Relaxed structures: In4Ga2As3Sb3

A uniaxial stress strained In4Ga2As3Sb3 along [001]. Positive strain is tensile. Indices refer to the conventional cell of the ordered crystal (C2). The atoms and the rest of the lattice relaxed, so that the only stress is the imposed one.

In4Ga2As3Sb3 (C2), relaxed in r2SCAN (VASP):
{"group": "C2", "cell": {"a": 18.472, "b": 6.208, "c": 6.184, "beta": 90.45}, "sites": [["As", "2a", 0, 0.3166, 0], ["As", "4c", 0.1601, 0.3236, 0.4826], ["Ga", "4c", 0.0801, 0.1016, 0.2426], ["In", "4c", 0.0829, 0.5652, 0.7545], ["In", "4c", 0.2476, 0.0801, 0.7208], ["Sb", "2b", 0, 0.8548, 0.5], ["Sb", "4c", 0.1652, 0.8439, 0.0173]]}

In4Ga2As3Sb3 (C2), -1.2% uniaxial strain along [001], relaxed in r2SCAN (VASP):
{"group": "C2", "cell": {"a": 18.55, "b": 6.233, "c": 6.109, "beta": 90.45}, "sites": [["As", "2a", 0, 0.3161, 0], ["As", "4c", 0.1602, 0.3239, 0.4827], ["Ga", "4c", 0.0803, 0.1017, 0.2429], ["In", "4c", 0.0827, 0.5651, 0.7546], ["In", "4c", 0.2477, 0.0801, 0.7207], ["Sb", "2b", 0, 0.855, 0.5], ["Sb", "4c", 0.1651, 0.8437, 0.0174]]}

In4Ga2As3Sb3 (C2), -1.2% uniaxial strain along [001], relaxed in PBEsol (VASP):
{"group": "C2", "cell": {"a": 18.475, "b": 6.213, "c": 6.09, "beta": 90.37}, "sites": [["As", "2a", 0, 0.3174, 0], ["As", "4c", 0.1601, 0.3235, 0.4823], ["Ga", "4c", 0.0801, 0.1019, 0.2419], ["In", "4c", 0.083, 0.5659, 0.7543], ["In", "4c", 0.2474, 0.0797, 0.7198], ["Sb", "2b", 0, 0.8546, 0.5], ["Sb", "4c", 0.1654, 0.8431, 0.0181]]}

In4Ga2As3Sb3 (C2), +1.2% uniaxial strain along [001], relaxed in r2SCAN (VASP):
{"group": "C2", "cell": {"a": 18.399, "b": 6.186, "c": 6.257, "beta": 90.43}, "sites": [["As", "2a", 0, 0.3168, 0], ["As", "4c", 0.16, 0.3235, 0.4825], ["Ga", "4c", 0.0801, 0.1014, 0.2419], ["In", "4c", 0.0829, 0.5652, 0.7541], ["In", "4c", 0.2476, 0.0802, 0.7207], ["Sb", "2b", 0, 0.8551, 0.5], ["Sb", "4c", 0.1654, 0.8437, 0.0168]]}

In4Ga2As3Sb3 (C2), +1.2% uniaxial strain along [001], relaxed in PBEsol (VASP):
{"group": "C2", "cell": {"a": 18.307, "b": 6.166, "c": 6.238, "beta": 90.4}, "sites": [["As", "2a", 0, 0.3173, 0], ["As", "4c", 0.1599, 0.3236, 0.4827], ["Ga", "4c", 0.0801, 0.1015, 0.2419], ["In", "4c", 0.0831, 0.5659, 0.7545], ["In", "4c", 0.2473, 0.0797, 0.7201], ["Sb", "2b", 0, 0.8547, 0.5], ["Sb", "4c", 0.1657, 0.8433, 0.0175]]}

In4Ga2As3Sb3 (C2), +2.4% uniaxial strain along [001], relaxed in r2SCAN (VASP):
{"group": "C2", "cell": {"a": 18.325, "b": 6.168, "c": 6.332, "beta": 90.42}, "sites": [["As", "2a", 0, 0.3165, 0], ["As", "4c", 0.16, 0.3236, 0.4829], ["Ga", "4c", 0.0801, 0.1014, 0.2425], ["In", "4c", 0.0829, 0.5653, 0.7544], ["In", "4c", 0.2475, 0.0803, 0.7209], ["Sb", "2b", 0, 0.8548, 0.5], ["Sb", "4c", 0.1654, 0.8438, 0.0168]]}

In4Ga2As3Sb3 (C2), +2.4% uniaxial strain along [001], relaxed in PBEsol (VASP):
{"group": "C2", "cell": {"a": 18.233, "b": 6.143, "c": 6.312, "beta": 90.42}, "sites": [["As", "2a", 0, 0.3174, 0], ["As", "4c", 0.1598, 0.3236, 0.4828], ["Ga", "4c", 0.08, 0.1014, 0.2418], ["In", "4c", 0.0831, 0.5659, 0.7544], ["In", "4c", 0.2473, 0.0797, 0.7203], ["Sb", "2b", 0, 0.8549, 0.5], ["Sb", "4c", 0.1658, 0.8433, 0.0172]]}

In4Ga2As3Sb3 (C2), +2.4% uniaxial strain along [001], other dimensions held, relaxed in r2SCAN (VASP):
{"group": "C2", "cell": {"a": 18.465, "b": 6.208, "c": 6.332, "beta": 90.44}, "sites": [["As", "2a", 0, 0.3166, 0], ["As", "4c", 0.1602, 0.3235, 0.483], ["Ga", "4c", 0.0802, 0.1015, 0.2425], ["In", "4c", 0.0828, 0.5652, 0.7541], ["In", "4c", 0.2477, 0.0804, 0.7213], ["Sb", "2b", 0, 0.8549, 0.5], ["Sb", "4c", 0.1653, 0.8437, 0.0164]]}

In4Ga2As3Sb3 (C2), +2.4% uniaxial strain along [001], other dimensions held, relaxed in PBEsol (VASP):
{"group": "C2", "cell": {"a": 18.385, "b": 6.19, "c": 6.312, "beta": 90.38}, "sites": [["As", "2a", 0, 0.3172, 0], ["As", "4c", 0.1601, 0.3235, 0.4831], ["Ga", "4c", 0.0802, 0.1015, 0.2422], ["In", "4c", 0.0829, 0.5658, 0.7541], ["In", "4c", 0.2475, 0.08, 0.7209], ["Sb", "2b", 0, 0.8547, 0.5], ["Sb", "4c", 0.1655, 0.8432, 0.0166]]}
